Relaxed structures: Pb2HfTiO6

The amount of Bi in Pb2HfTiO6 was varied, by putting it in place of one Pb atom in cells of 40 and 20 atoms. In each cell the atoms and the lattice relaxed.

Pb2HfTiO6 (I4mm), relaxed in r2SCAN+rVV10:
{"group": "I4mm", "cell": {"a": 5.662, "c": 8.23}, "sites": [["Hf", "2a", 0, 0, 0.7281], ["O", "2a", 0, 0, 0.4495], ["O", "2a", 0, 0, 0.9647], ["O", "8c", 0.2436, 0.2436, 0.1954], ["Pb", "4b", 0, 0.5, 0.0026], ["Ti", "2a", 0, 0, 0.2268]]}

Bi substituting for Pb in Pb2HfTiO6 (I4mm), 12.5% Bi, spin-polarized, relaxed in r2SCAN:
{"group": "Fmm2", "cell": {"a": 11.376, "b": 11.381, "c": 16.61}, "sites": [["Bi", "4a", 0, 0, 0.7328], ["Hf", "8c", 0, 0.2497, 0.8858], ["Hf", "8d", 0.2457, 0, 0.135], ["O", "8c", 0, 0.2474, 0.5259], ["O", "8c", 0, 0.2497, 0.7687], ["O", "8d", 0.2484, 0, 0.5184], ["O", "8d", 0.2494, 0, 0.2761], ["O", "16e", 0.1175, 0.1203, 0.6575], ["O", "16e", 0.1244, 0.1302, 0.1528], ["O", "16e", 0.1281, 0.1221, 0.9031], ["O", "16e", 0.1283, 0.1224, 0.4017], ["Pb", "4a", 0, 0, 0.2495], ["Pb", "4a", 0, 0, 0.496], ["Pb", "4a", 0, 0, 0.9946], ["Pb", "8b", 0.25, 0.25, 0.2497], ["Pb", "8b", 0.25, 0.25, 0.4956], ["Ti", "8c", 0, 0.2486, 0.1361], ["Ti", "8d", 0.25, 0, 0.8859]]}

Bi substituting for Pb in Pb2HfTiO6 (I4mm), 12.5% Bi, spin-polarized, relaxed in PBE:
{"group": "Fmm2", "cell": {"a": 11.434, "b": 11.45, "c": 16.96}, "sites": [["Bi", "4a", 0, 0, 0.7324], ["Hf", "8c", 0, 0.2496, 0.8847], ["Hf", "8d", 0.2458, 0, 0.1342], ["O", "8c", 0, 0.2476, 0.5276], ["O", "8c", 0, 0.249, 0.7699], ["O", "8d", 0.2488, 0, 0.5199], ["O", "8d", 0.2499, 0, 0.7774], ["O", "16e", 0.1179, 0.121, 0.6576], ["O", "16e", 0.124, 0.13, 0.1532], ["O", "16e", 0.1281, 0.1221, 0.9034], ["O", "16e", 0.1282, 0.1223, 0.402], ["Pb", "4a", 0, 0, 0.2483], ["Pb", "4a", 0, 0, 0.4948], ["Pb", "4a", 0, 0, 0.9937], ["Pb", "8b", 0.25, 0.25, 0.2488], ["Pb", "8b", 0.25, 0.25, 0.4945], ["Ti", "8c", 0, 0.2485, 0.135], ["Ti", "8d", 0.2499, 0, 0.8848]]}

Bi substituting for Pb in Pb2HfTiO6 (I4mm), 12.5% Bi, spin-polarized, relaxed in r2SCAN+rVV10:
{"group": "Fmm2", "cell": {"a": 11.354, "b": 11.358, "c": 16.456}, "sites": [["Bi", "4a", 0, 0, 0.734], ["Hf", "8c", 0, 0.2497, 0.8865], ["Hf", "8d", 0.2457, 0, 0.1357], ["O", "8c", 0, 0.2468, 0.5249], ["O", "8c", 0, 0.2499, 0.7678], ["O", "8d", 0.2478, 0, 0.5176], ["O", "8d", 0.2492, 0, 0.275], ["O", "16e", 0.1173, 0.1203, 0.6572], ["O", "16e", 0.1244, 0.1305, 0.1521], ["O", "16e", 0.1281, 0.122, 0.9028], ["O", "16e", 0.1284, 0.1223, 0.401], ["Pb", "4a", 0, 0, 0.2512], ["Pb", "4a", 0, 0, 0.4974], ["Pb", "4a", 0, 0, 0.9957], ["Pb", "8b", 0.25, 0.25, 0.251], ["Pb", "8b", 0.25, 0.25, 0.4969], ["Ti", "8c", 0, 0.2486, 0.1367], ["Ti", "8d", 0.25, 0, 0.3864]]}
